TiPdCu (I4mm)

This crystal was built from HfPdCu (I4mm) by replacing Hf by Ti.

How was it computed?
We optimised the atoms and lattice with plane-wave r2SCAN in our DFT code, keeping the symmetry. For comparison we relaxed it with PBEsol (our DFT code).

Computing times, on virtual CPUs of a shared AMD EPYC server
Method | k-points | One run
r2SCAN (our DFT code) | 11×11×11 | 34 s on 1 CPU
PBEsol (our DFT code) | 11×11×11 | 24 s on 1 CPU
r2SCAN+SOC (our DFT code) | 11×11×11 | 59 s on 1 CPU
HSE06 (our DFT code) | 9×9×9 | 48 s on 2 CPUs
HISS+SOC (our DFT code) | 9×9×9 | 2.5 min on 8 CPUs
RPA@r2SCAN (VASP) | n/a | not given
One run is the wall time to compute the 3-atom cell from scratch, at fixed geometry with those k-points, plus any analysis of its bands, orbitals and charges, which differs between methods. The RPA's time for a cell covers about twenty starts of its program, on the primitive cell and several k-meshes, which count as one run.

The plasma energy is the unscreened one, from the bands' slopes on the Fermi surface, which was sampled on a fine grid of its own, and not on the k-mesh. It is not the plasmon's energy, which is shifted by transitions between bands. Among metals that have been measured, Drude fits to optical data mostly come within 10% of such values for simple and noble metals. They are up to about 40% lower for transition metals and their compounds, and lower still for strongly correlated ones. The mean over directions is a root mean square. The product ρλ of resistivity and mean free path follows from the Fermi surface alone, which was sampled on a fine grid of its own, and not on the k-mesh. It assumes one mean free path λ for all electrons, and gives neither ρ nor λ by itself. The smaller it is, the less resistivity a thin film's or wire's surfaces add. As a guide to real films it is rough: among metals that have been measured, fits to resistivity against thickness match it for some, and are larger for most, at times tenfold. The mean over directions is a harmonic one.

Where are the atoms?
The crystal is tetragonal (I4mm). Its primitive cell in extended XYZ format, in Å:
3
Lattice="0 -3.2382 0 -3.2382 0 0 1.6191 -1.6191 -4.0637" pbc="T T T"
Cu 0 -3.238 -2.722
Pd -1.619 -1.619 -1.341
Ti -1.619 -1.619 -4.056

What does the calculation predict?
Property | r2SCAN | PBEsol
Formation energy (eV/atom) | −0.452 | −0.450
Volume per atom (Å³) | 14.20 | 13.95
Drude plasma energy (mean over directions), in eV | 3.69 | 3.60
Resistivity times mean free path, ρλ (mean over directions), in 10⁻¹⁶ Ω m² | 14.8 | 14.1

It has no band gap in r2SCAN, and the states at the Fermi level are mainly Ti d. It has none in HSE06 or HISS+SOC either.

What is known of its stability?
At 0 K, PBEsol finds an imaginary vibration in a supercell of 192 atoms, which may only come from too few k-points. The RPA's numerical error is about 5 meV per atom in a crystal with a clear gap and 15 in one without, or at times three times that, so it doesn't resolve smaller differences. In RPA@r2SCAN (VASP), at the r2SCAN geometry, this crystal's formation energy from the elements is −0.462 eV/atom.